Computed properties of Sc2InN (Cmcm)

The starting structure is a calculated one from the Alexandria database (agm002224343).

The geometry is from r2SCAN (our DFT code, 500 eV cutoff) under symmetry constraints. Single-point runs followed with the hybrid HSE06 (our DFT code). Values from PBEsol (our DFT code) follow a separate relaxation.

Computing times, on virtual CPUs of a shared AMD EPYC server
Method | k-points | One run
r2SCAN (our DFT code) | 11×8×11 | 1.7 min on 1 CPU
r2SCAN (VASP) | 11×8×11 | not given
PBEsol (our DFT code) | 11×8×11 | 62 s on 1 CPU
MS1 (VASP) | 11×8×11 | not given
r2SCAN+D3(BJ)-ATM (our DFT code) | 11×8×11 | 76 s on 1 CPU
HSE12 (our DFT code) | 10×8×10 | 84 s on 12 CPUs
HSE06 (our DFT code) | 10×8×10 | 74 s on 12 CPUs
One run is the wall time to compute the 8-atom cell from scratch, at fixed geometry with those k-points, plus any analysis of its bands, orbitals and charges, which differs between methods.

HSE06 tends to make a metal's bands too wide and its moments too large, so a GGA is often nearer to measurement. The density of states is a broadened average over interpolated bands, and can be 20% or more from the value at the Fermi level itself.

The crystal is orthorhombic (Cmcm). Its primitive cell in JSON:
{"lattice_angstrom": [[3.2712, 0.0, 0.0], [0.0, 0.0, 4.5214], [-1.6356, -9.1149, 0.0]], "species": ["N", "N", "Sc", "Sc", "Sc", "Sc", "In", "In"], "fractional": [[0.2973, 0.75, 0.5946], [0.7027, 0.25, 0.4054], [0.8799, 0.75, 0.7598], [0.1201, 0.25, 0.2402], [0.7142, 0.75, 0.4285], [0.2858, 0.25, 0.5715], [0.5463, 0.75, 0.0926], [0.4537, 0.25, 0.9074]]}

At 0 K, PBEsol finds no imaginary vibration at the zone centre.

Property | Method and value
Formation energy (eV/atom) | r2SCAN gives −1.303, PBEsol gives −1.257
Volume per atom (Å³) | r2SCAN gives 16.85, PBEsol gives 16.41
Bulk modulus (GPa) | PBEsol gives 107
Density of states at E_F (states/eV per atom) | r2SCAN gives 0.66, HSE06 gives 0.53, PBEsol gives 0.67
Shear modulus (GPa) | PBEsol gives 74
Debye temperature from elasticity (K) | PBEsol gives 475

It has no band gap in r2SCAN, and the states at the Fermi level are mainly Sc d. It has none in HSE12 or HSE06 either.